Relaxed structures: Sc5SiTe5

In Sc5SiTe5, one Te atom in 15 (site 3 of 3) was replaced by P or Se. All runs used one cell of 33 atoms, in which the atoms and the lattice relaxed.

P substituting for Te (site 3 of 3) in Sc5SiTe5 (P-1), 1 in 15, relaxed in r2SCAN:
33
Lattice="3.8361 -2.8843 7.6759 -2.6434 5.7748 7.6997 -6.4779 -8.6579 0.0187" pbc="T T T"
Sc -6.364 -8.655 0.19
Sc -2.422 -2.877 1.237
Sc -5.299 -6.02 2.41
P -4.997 -8.655 2.492
Te -1.313 2.868 3.846
Te -1.312 -2.869 3.855
Sc -3.901 -8.663 5.035
Te -4.016 -5.778 5.121
Te -4.015 0.008 5.148
Sc -3.81 -2.883 5.273
Te -0.056 0.004 6.345
Te -0.041 -5.77 6.359
Te -6.532 -2.885 6.351
Sc -6.701 -5.768 6.503
Sc -0.253 -2.881 6.497
Si -2.668 -8.675 7.644
Sc -2.637 -5.803 7.699
Si -2.686 -2.888 7.715
Sc -2.631 0.006 7.721
Si -2.628 2.905 7.731
Sc 1.412 -0.007 8.888
Te -5.223 -5.779 9.036
Sc -5.222 -2.884 8.977
Te 1.24 -2.883 9.022
Te -5.233 0.01 9.032
Sc -1.475 -2.882 10.11
Sc -1.425 3.147 10.168
Te -1.277 -5.823 10.252
Te -1.27 0.06 10.269
Te -3.958 -2.879 11.534
Te -0.168 2.902 12.882
Sc 0.044 0.021 12.964
Sc -2.883 -2.886 14.173

P substituting for Te (site 3 of 3) in Sc5SiTe5 (P-1), 1 in 15, relaxed in PBEsol:
33
Lattice="3.7648 -2.8432 7.5427 -2.6052 5.6916 7.5712 -6.3659 -8.5317 0.0236" pbc="T T T"
Sc -6.258 -8.536 0.185
Sc -2.413 -2.836 1.203
Sc -5.205 -5.917 2.371
P -4.944 -8.529 2.472
Te -7.662 -5.692 3.805
Te -1.294 -2.841 3.794
Sc -3.851 -8.532 4.947
Te -3.919 -5.69 5.01
Te -3.909 0.008 5.042
Sc -3.766 -2.842 5.177
Te -0.071 -5.686 6.2
Te -6.456 -2.842 6.196
Te -0.091 0.003 6.181
Sc -6.555 -5.684 6.414
Sc -0.224 -2.839 6.409
Si -2.633 -8.547 7.499
Sc -2.602 -5.713 7.561
Si -2.653 -2.847 7.592
Sc -2.59 0.006 7.592
Si -2.586 2.857 7.609
Sc 1.347 -0.007 8.716
Sc -5.168 -2.842 8.812
Te -5.111 -5.696 8.941
Te 1.244 -2.841 8.925
Te -5.123 0.01 8.936
Sc -1.439 -2.84 9.954
Sc -1.397 3.086 10.015
Te -1.299 -5.748 10.094
Te -1.288 0.069 10.119
Te -3.896 -2.836 11.341
Sc 0.022 0.019 12.742
Te -0.139 2.86 12.663
Sc -2.803 -2.844 13.947

Se substituting for Te (site 3 of 3) in Sc5SiTe5 (P-1), 1 in 15, relaxed in r2SCAN:
33
Lattice="3.8475 -2.8885 7.7089 -2.6291 5.7731 7.7178 -6.4731 -8.659 0.0112" pbc="T T T"
Sc -6.422 -8.657 0.097
Sc -2.42 -2.881 1.23
Sc -5.312 -5.906 2.41
Se -5.024 -8.658 2.507
Te -1.305 -2.864 3.861
Te -1.308 2.863 3.855
Te -3.993 -5.783 5.13
Te -3.997 0.002 5.146
Sc -3.826 -8.666 5.228
Sc -3.794 -2.888 5.296
Te -0.033 -5.774 6.384
Te -6.516 -2.888 6.382
Te -0.04 0.001 6.373
Sc -6.681 -5.771 6.512
Sc -0.222 -2.886 6.508
Si -2.642 -8.676 7.697
Sc -2.624 -5.787 7.722
Si -2.649 -2.89 7.728
Sc -2.624 0.005 7.731
Si -2.621 2.902 7.736
Sc 1.422 -0.007 8.929
Sc -5.104 -2.888 8.957
Te -5.216 -5.774 9.06
Te 1.253 -2.888 9.052
Te -5.224 -0.001 9.055
Sc -1.467 -2.886 10.138
Sc -1.446 3.023 10.156
Te -1.266 -5.816 10.294
Te -1.264 0.041 10.299
Te -3.949 -2.886 11.572
Te -0.138 2.893 12.882
Sc 0.06 0.006 13.013
Sc -2.844 -2.891 14.216

Se substituting for Te (site 3 of 3) in Sc5SiTe5 (P-1), 1 in 15, relaxed in PBEsol:
33
Lattice="3.7753 -2.8489 7.5771 -2.5919 5.6914 7.5911 -6.3613 -8.5359 0.0174" pbc="T T T"
Sc -6.309 -8.537 0.105
Sc -2.412 -2.839 1.196
Sc -5.215 -5.82 2.377
Se -4.969 -8.535 2.493
Te -1.288 -2.837 3.801
Te -1.292 2.835 3.793
Te -3.895 -5.697 5.024
Te -3.894 0.002 5.042
Sc -3.787 -8.541 5.114
Sc -3.75 -2.846 5.204
Te -0.065 -5.693 6.227
Te -6.441 -2.847 6.228
Te -0.076 0 6.213
Sc -6.536 -5.689 6.427
Sc -0.191 -2.846 6.419
Si -2.606 -8.551 7.56
Sc -2.589 -5.705 7.592
Si -2.612 -2.85 7.603
Sc -2.585 0.003 7.605
Si -2.581 2.857 7.614
Sc -5.059 -2.847 8.798
Sc 1.358 -0.008 8.759
Te -5.105 -5.695 8.969
Te 1.255 -2.847 8.955
Te -5.114 0.001 8.962
Sc -1.433 -2.846 9.981
Sc -1.416 2.977 10.007
Te -1.288 -5.738 10.142
Te -1.284 0.043 10.152
Te -3.888 -2.845 11.384
Te -0.11 2.85 12.657
Sc 0.034 0.004 12.792
Sc -2.771 -2.851 13.997
